Relaxed structures: Ta2WMoP4

In Ta2WMoP4, every W atom was replaced by Cr, Nb or Re. Each began in the structure of Ta2WMoP4, and the atoms and the lattice relaxed within its symmetry.

Ta2WMoP4 (P3m1), relaxed in r2SCAN (VASP):
{"group": "P3m1", "cell": {"a": 3.276, "c": 13.001}, "sites": [["Mo", "1a", 0, 0, 0.2538], ["P", "1b", "1/3", "2/3", 0.1315], ["P", "1b", "1/3", "2/3", 0.3751], ["P", "1b", "1/3", "2/3", 0.6181], ["P", "1b", "1/3", "2/3", 0.8751], ["Ta", "1a", 0, 0, 0.0036], ["Ta", "1a", 0, 0, 0.7467], ["W", "1a", 0, 0, 0.496]]}

Ta2CrMoP4 (P3m1), relaxed in PBEsol (GPAW):
{"group": "P3m1", "cell": {"a": 3.221, "c": 12.745}, "sites": [["Cr", "1a", 0, 0, 0.4959], ["Mo", "1a", 0, 0, 0.2609], ["P", "1b", "1/3", "2/3", 0.1365], ["P", "1b", "1/3", "2/3", 0.3861], ["P", "1b", "1/3", "2/3", 0.6057], ["P", "1b", "1/3", "2/3", 0.8715], ["Ta", "1a", 0, 0, 0.0039], ["Ta", "1a", 0, 0, 0.7395]]}

Ta2NbMoP4 (P3m1), relaxed in PBEsol (GPAW):
{"group": "P3m1", "cell": {"a": 3.269, "c": 13.123}, "sites": [["Mo", "1a", 0, 0, 0.2501], ["Nb", "1a", 0, 0, 0.496], ["P", "1b", "1/3", "2/3", 0.1305], ["P", "1b", "1/3", "2/3", 0.3699], ["P", "1b", "1/3", "2/3", 0.6227], ["P", "1b", "1/3", "2/3", 0.877], ["Ta", "1a", 0, 0, 0.0039], ["Ta", "1a", 0, 0, 0.75]]}

Ta2ReMoP4 (P3m1), relaxed in PBEsol (GPAW):
{"group": "P3m1", "cell": {"a": 3.256, "c": 12.849}, "sites": [["Mo", "1a", 0, 0, 0.2575], ["P", "1b", "1/3", "2/3", 0.1328], ["P", "1b", "1/3", "2/3", 0.3773], ["P", "1b", "1/3", "2/3", 0.6164], ["P", "1b", "1/3", "2/3", 0.8737], ["Re", "1a", 0, 0, 0.4952], ["Ta", "1a", 0, 0, 0.004], ["Ta", "1a", 0, 0, 0.7431]]}
